In5GaP4As2 (P3m1)

This crystal was derived from In5GaP4Sb2 (P3m1; itself made from InP by substitution) by replacing Sb by As.

How was it computed?
Our DFT code relaxed the cell in r2SCAN, with our DFT code's soft PAW datasets, plane waves to 500 eV, Gaussian smearing of 0.1 eV. That geometry also served for the hybrid HSE06 (our DFT code).

Computing times, on virtual CPUs of a shared AMD EPYC server
Method | k-points | One run
r2SCAN (our DFT code) | 9×9×2 | 2.1 min on 1 CPU
MGGAC (VASP) | 9×9×2 | not given
r2SCAN+rVV10 (our DFT code) | 9×9×2 | 79 s on 1 CPU
CAM-B3LYP (VASP) | 5×5×1 | not given
HSE06 (our DFT code) | 9×9×2 | 3 min on 8 CPUs
One run is the wall time to compute the 12-atom cell from scratch, at fixed geometry with those k-points, plus any analysis of its bands, orbitals and charges, which differs between methods.

The formation energy's elemental references include orthorhombic P. For the thermal conductivity, force constants were fitted to randomly displaced supercells, with k-meshes of their own, for the phonons' Boltzmann equation with three-phonon, four-phonon and isotope scattering. The crystal is perfect, ordered and at its 0 K volume, and conduction and scattering by electrons are left out. With r2SCAN or PBEsol, half of about 90 measured crystals came within a fifth and nine in ten within a factor of 2, not counting the softest and most anharmonic, for which no value is given. Where a gap was too narrow for Born charges, long-range dipole forces are left out, which in tests changed a value by up to about 10%. A random alloy can conduct several times less than an ordered one, and tens of times less if its masses differ widely. A learned potential lacks long-range dipole forces, and is typically 10 to 25% from DFT.

What does the calculation predict?
Method | Band gap (eV) | Formation energy (eV/atom) | Volume per atom (Å³) | Mean lattice thermal conductivity at 300 K (W/(m K))
r2SCAN | 0.41 | −0.373 | 25.72 | 20.9
HSE06 | 0.75 | n/a | n/a | n/a

In r2SCAN the gap is direct; the conduction edge is mainly Ga s, P s and In s. CAM-B3LYP typically makes a semiconductor's gap 2.5 eV too wide. The hybrid CAM-B3LYP in the program VASP disagrees on the band gap, giving 3.03 eV. Local-orbital LDA in the program SIESTA disagrees on the band gap, giving 0.00 eV.

What is known of its stability?
At 0 K, r2SCAN finds no imaginary vibration at the zone centre.

Where are the atoms?
The crystal is trigonal (P3m1). Its primitive cell in extended XYZ format, in Å:
12
Lattice="4.17 0 0 -2.085 3.6113 0 0 0 20.4938" pbc="T T T"
P 0 0 2.414
P 0 2.408 5.822
P 0 0 12.835
P 2.085 1.204 19.859
Ga 0 0 0.051
In 0 2.408 3.267
In 2.085 1.204 6.681
In 0 0 10.283
In 0 2.408 13.693
In 2.085 1.204 17.297
As 2.085 1.204 9.312
As 0 2.408 16.325